Relaxed structures: WAlBi

Films of WAlBi with (100) faces were cut to different thicknesses. Each has the bulk's composition, and bare surfaces. The in-plane lattice was held at the bulk's, and all atoms relaxed.

The (100) surface of WAlBi (I4mm), 3.5 Å film, relaxed in PBE (VASP):
6
Lattice="9.1598 0 0 0 3.5228 0 0 0 14.7615" pbc="T T F"
Bi 7.114 1.761 5.929
Al 2.074 1.761 6.586
W 9.132 0 7.006
W 4.552 1.761 7.756
Al 6.654 0 8.176
Bi 2.534 0 8.833

The (100) surface of WAlBi (I4mm), 5.3 Å film, relaxed in PBE (VASP):
9
Lattice="9.1598 0 0 0 3.5228 0 0 0 16.5229" pbc="T T F"
Bi 7.624 1.761 6.181
Al 1.239 1.761 6.616
W 4.812 1.761 7.095
Bi 2.898 0 8.261
Al 6.463 0 8.261
W 9.088 0 8.261
W 4.812 1.761 9.428
Al 1.239 1.761 9.907
Bi 7.624 1.761 10.342

The (100) surface of WAlBi (I4mm), 7.0 Å film, relaxed in PBE (VASP):
12
Lattice="9.1598 0 0 0 3.5228 0 0 0 18.2844" pbc="T T F"
Bi 6.782 1.761 5.031
Bi 3.274 0 6.73
Al 8.361 1.761 7.226
W 5.412 1.761 7.608
W 0.866 0 8.328
Al 7.364 0 9.094
Al 2.784 1.761 9.191
W 5.446 1.761 9.956
W 0.832 0 10.676
Al 3.781 0 11.058
Bi 7.854 1.761 11.554
Bi 2.202 0 13.253

The (100) surface of WAlBi (I4mm), 8.8 Å film, relaxed in PBE (VASP):
15
Lattice="9.1598 0 0 0 3.5228 0 0 0 20.0459" pbc="T T F"
Bi 7.56 1.761 6.288
Al 1.319 1.761 6.665
W 4.777 1.761 7.206
Bi 2.973 0 8.239
W 0.035 0 8.261
Al 6.234 0 8.343
Al 1.33 1.761 10.023
W 4.693 1.761 10.023
Bi 7.719 1.761 10.023
Al 6.234 0 11.703
W 0.035 0 11.785
Bi 2.973 0 11.807
W 4.777 1.761 12.839
Al 1.319 1.761 13.381
Bi 7.56 1.761 13.758
